Relaxed structures: Ge2STe

Films of Ge2STe with (010) faces were cut to different thicknesses. Each has the bulk's composition, and bare surfaces. Indices refer to the conventional cell of the ordered crystal (Cm). On the hexagonal axes of the simpler crystal in which S and Te aren't told apart, (010) is of the type {11-20}. The in-plane lattice was held at the bulk's, and all atoms relaxed.

Ge2STe (Cm), relaxed in PBE (Quantum ESPRESSO):
{"group": "Cm", "cell": {"a": 7.532, "b": 4.033, "c": 6.893, "beta": 108.63}, "sites": [["Ge", "2a", 0.0086, 0.5, 0.477], ["Ge", "2a", 0.0186, 0, 0.0265], ["S", "2a", 0.1939, 0.5, 0.235], ["Te", "2a", 0.2159, 0, 0.7405]]}

The (010) surface of Ge2STe (Cm), 6.1 Å film, relaxed in PBE (Quantum ESPRESSO):
12
Lattice="6.8929 0.0017 0 -2.4089 7.1362 0 0 0 17.0352" pbc="T T F"
Te 3.426 5.006 6.417
Ge 3.053 0.057 6.684
Ge -1.2 3.805 6.719
S 1.24 1.323 6.751
Te 4.705 1.738 8.518
Ge 2.353 3.379 8.518
S -0.072 5.417 8.518
Ge -2.235 6.991 8.518
S 1.24 1.323 10.284
Ge -1.2 3.805 10.317
Ge 3.053 0.057 10.352
Te 3.426 5.006 10.618

The (010) surface of Ge2STe (Cm), 8.1 Å film, relaxed in PBE (Quantum ESPRESSO):
16
Lattice="6.8929 0.0017 0 -2.4089 7.1362 0 0 0 19.0528" pbc="T T F"
Te 3.499 5.173 6.345
Ge 0.691 7.123 6.611
S 1.215 1.417 6.734
Ge -1.145 3.609 6.663
Ge 2.101 3.682 8.2
S 0.031 5.136 8.161
Ge -2.362 7.086 8.237
Te 4.618 1.56 8.408
Te 3.413 5.129 10.645
Ge -1.158 3.518 10.816
Ge 3.306 0.114 10.853
S 1.236 1.568 10.892
S 0.011 4.985 12.319
Ge 0.059 0.041 12.39
Ge 1.895 3.555 12.442
Te 4.704 1.604 12.708

The (010) surface of Ge2STe (Cm), 10.1 Å film, relaxed in PBE (Quantum ESPRESSO):
20
Lattice="6.8929 0.0017 0 -2.4089 7.1362 0 0 0 21.0704" pbc="T T F"
Te 3.466 5.096 6.385
S 1.239 1.295 6.726
Ge -1.141 3.764 6.722
Ge 0.676 7.107 6.681
Ge 2.146 3.646 8.33
Te 4.689 1.743 8.44
S 0.03 5.355 8.407
Ge -2.295 7.116 8.404
S 1.206 1.186 10.535
Ge 5.616 3.497 10.535
Te 3.403 4.993 10.535
Ge 0.67 7.05 10.535
Te 4.689 1.743 12.631
Ge 2.146 3.646 12.741
S 0.03 5.355 12.663
Ge -2.295 7.116 12.667
S 1.239 1.295 14.344
Ge -1.141 3.764 14.348
Ge 0.676 7.107 14.389
Te 3.466 5.096 14.685

The (010) surface of Ge2STe (Cm), 12.1 Å film, relaxed in PBE (Quantum ESPRESSO):
24
Lattice="6.8929 0.0017 0 -2.4089 7.1362 0 0 0 23.088" pbc="T T F"
Te 3.482 5.151 6.311
Ge -1.157 3.632 6.649
Ge 0.676 7.106 6.578
S 1.209 1.391 6.669
Ge 2.114 3.658 8.178
S 0.015 5.138 8.183
Ge -2.351 7.104 8.219
Te 4.603 1.565 8.369
Te 3.451 5.129 10.551
Ge 3.219 0.088 10.661
S 1.211 1.457 10.691
Ge -1.092 3.624 10.753
Ge 0.113 0.056 12.335
Ge 2.014 3.657 12.427
S 0.007 5.026 12.397
Te 4.655 1.56 12.537
Te 3.399 5.133 14.719
Ge 3.319 0.09 14.91
S 1.22 1.57 14.905
Ge -1.146 3.536 14.869
Ge 0.047 0.064 16.439
S 0.004 4.959 16.419
Ge 1.88 3.538 16.51
Te 4.686 1.583 16.777
